Relaxed structures: Sn2Si3C5

One point defect at a time was put into Sn2Si3C5: C vacancy (site 4 of 5); C-on-Si antisite (site 2 of 3); Si vacancy (site 3 of 3). The perfect cell has 30 atoms. Its lattice was held, and the atoms relaxed.

Sn2Si3C5 (R3m), relaxed in PBEsol (VASP):
{"group": "R3m", "cell": {"a": 3.274, "c": 40.384}, "sites": [["C", "3a", 0, 0, 0.1937], ["C", "3a", 0, 0, 0.4055], ["C", "3a", 0, 0, 0.603], ["C", "3a", 0, 0, 0.7998], ["C", "3a", 0, 0, 0.9963], ["Si", "3a", 0, 0, 0.148], ["Si", "3a", 0, 0, 0.7531], ["Si", "3a", 0, 0, 0.9505], ["Sn", "3a", 0, 0, 0.3512], ["Sn", "3a", 0, 0, 0.5487]]}

A neutral C vacancy (site 4 of 5) in Sn2Si3C5 (R3m), 30-atom cell, relaxed in PBEsol (VASP):
29
Lattice="-4.9115 -2.8357 0 0 -5.6713 0 1.6372 0.9452 13.4613" pbc="T T T"
Sn -3.283 -3.786 0.762
Sn 0 -3.771 0.762
Sn -1.629 -0.951 0.762
C -3.278 -3.783 2.972
C 0.001 -3.773 2.972
C -1.63 -0.948 2.972
Si -1.635 -4.726 3.487
Si -3.273 -1.889 3.487
Si 0.003 -1.889 3.727
C -3.275 -7.561 5.365
C -1.637 -4.727 5.365
Si -3.17 -5.729 5.907
Si 0.003 -5.552 5.907
Si -1.747 -2.899 5.911
C -3.293 -5.661 7.754
C -1.621 -2.826 7.756
C 0 -0.021 7.754
Sn -1.643 -6.614 8.662
Sn -3.271 -3.779 8.666
Sn 0 -3.787 8.662
C -1.639 -6.616 10.877
C -3.274 -3.78 10.883
C 0 -3.783 10.877
Si -3.275 -7.56 11.471
Si -1.636 -4.727 11.471
Si -0.002 -1.892 11.469
C -3.275 -7.557 13.327
C -1.633 -4.728 13.327
C -0.004 -1.893 13.324

A neutral C-on-Si antisite (site 2 of 3) in Sn2Si3C5 (R3m), 30-atom cell, relaxed in PBEsol (VASP):
30
Lattice="-4.9115 -2.8357 0 0 -5.6713 0 1.6372 0.9452 13.4613" pbc="T T T"
Sn -3.267 -3.785 0.737
Sn 0 -3.772 0.737
Sn -1.645 -0.95 0.728
C -1.652 -0.954 2.949
C -3.259 -3.79 2.954
C 0 -3.763 2.954
Si -1.6 -4.748 3.542
Si -3.311 -1.912 3.542
Si 0 -1.847 3.542
C -1.466 -4.826 5.442
C -3.445 -1.989 5.443
C -0.001 -1.692 5.442
Si -3.274 -5.671 6.012
Si -1.637 -2.836 6.012
C -0.001 -0.001 6.008
C 0 0 7.562
C -3.275 -5.671 7.844
C -1.637 -2.836 7.844
Sn -3.317 -3.755 8.637
Sn 0.001 -3.831 8.637
Sn -1.595 -0.921 8.637
C -3.287 -3.773 10.857
C 0.001 -3.796 10.857
C -1.626 -0.939 10.857
Si -1.636 -4.727 11.44
Si -3.275 -1.891 11.448
Si 0 -1.89 11.44
C -1.641 -4.724 13.297
C -3.27 -1.888 13.316
C 0 -1.895 13.297

A neutral Si vacancy (site 3 of 3) in Sn2Si3C5 (R3m), 30-atom cell, spin-polarized, relaxed in PBEsol (VASP):
29
Lattice="-4.9115 -2.8357 0 0 -5.6713 0 1.6372 0.9452 13.4613" pbc="T T T"
Sn -1.647 -6.611 0.756
Sn -3.265 -3.776 0.756
Sn 0 -3.792 0.756
C -2.027 -6.391 2.82
C 0 -4.231 2.82
C -2.884 -3.555 2.819
Si -1.637 -4.726 3.528
Si -3.274 -1.891 3.528
C -1.638 -4.726 5.401
C -3.275 -1.891 5.401
C 0 -1.89 5.563
Si -3.276 -5.671 5.955
Si -1.634 -2.834 5.954
Si -0.001 -0.002 5.955
C -3.272 -5.675 7.823
C -0.002 -5.668 7.823
C -1.636 -2.835 7.823
Sn -3.278 -3.783 8.689
Sn 0 -3.776 8.7
Sn -1.633 -0.947 8.7
C -3.275 -3.781 10.875
C 0 -3.781 10.894
C -1.637 -0.945 10.894
Si -1.644 -4.723 11.458
Si -3.275 -1.898 11.458
Si 0.006 -1.887 11.459
C -1.652 -4.718 13.305
C -3.275 -1.907 13.305
C 0.015 -1.882 13.305
